Orthorhombic MgGdAl2 from first principles

The starting structure is that of TbAgGa2 (Pnma), with Tb replaced by Gd, Ga replaced by Al, and Ag replaced by Mg.

Method
VASP relaxed the atoms and the lattice in PBE+U, with PBE PAW potentials (Mg, Al, Gd), a 520 eV cutoff, Gaussian smearing of 0.1 eV, U = 6 eV on Gd f and 4×6×3 k-points along the computed cell's own vectors. The spins are collinear and spin–orbit coupling is left out, so no moment has an orbital part. An atom's moment is the part within a sphere round it, so the atoms' moments needn't add up to the cell's. In a test, a search of spin orders like the one below ended with antiparallel spins for three in four known antiferromagnets, and with parallel ones for seven in eight ferromagnets.

Computing times, on virtual CPUs of a shared Intel Xeon server
Method | k-points | Work | Runs | Total CPU time
PBE+U (VASP) | 4×6×3 | 1 cell of 16 atoms, relaxed | 4 | 4.8 h
A total includes any relaxation, mostly from another method's geometry, and further runs for band edges, spin states, other properties or references, whose cells and meshes can differ.

The PBE+U formation energy is against the pure elements, each relaxed by the same method, and has no fitted corrections. In a test on known compounds, such values lay typically 0.05 eV per atom from measured enthalpies, and over 0.18 in one case of ten. It doesn't show whether the crystal is stable against other compounds.

Results
Property | Method and value
Net spin moment of the 16-atom cell | PBE+U gives 30.78 μB
Formation energy | PBE+U gives −0.299 eV/atom
Volume | PBE+U gives 22.01 Å³ per atom

In PBE+U the state given has parallel spins, and no gap or one of under 0.1 eV. Its spins started with sizes of 7 μB on Gd. The crystal was first relaxed from a start with parallel spins, and two other patterns of signs were then tried at that geometry. The first state is the one given. The nearest other had antiparallel spins that cancel, and lay 36 meV per atom of Gd above it. An order that wasn't tried may lie lower. The relaxation kept the symmetry of the atoms and their starting spins. Any distortions of under 0.02 Å were then averaged out.

Structure
The crystal is orthorhombic (Pnma). Its 16-atom cell in extended XYZ format, in Å:
16
Lattice="7.3879 0 0 0 4.4035 0 0 0 10.8255" pbc="T T T"
Mg 0.29 1.101 6.438
Mg 7.098 3.303 4.387
Mg 3.404 3.303 1.026
Mg 3.984 1.101 9.8
Al 3.053 1.101 7.042
Al 4.335 3.303 3.783
Al 0.641 3.303 1.63
Al 6.747 1.101 9.196
Al 1.372 1.101 0.277
Al 6.015 3.303 10.548
Al 2.322 3.303 5.69
Al 5.066 1.101 5.135
Gd 2.182 1.101 3.396
Gd 5.205 3.303 7.43
Gd 1.511 3.303 8.808
Gd 5.876 1.101 2.017

Spin moments in μB, in the same order of atoms:
PBE+U: 0.00 0.00 0.00 0.00 −0.01 −0.01 −0.01 −0.01 −0.01 −0.01 −0.01 −0.01 7.04 7.04 7.04 7.04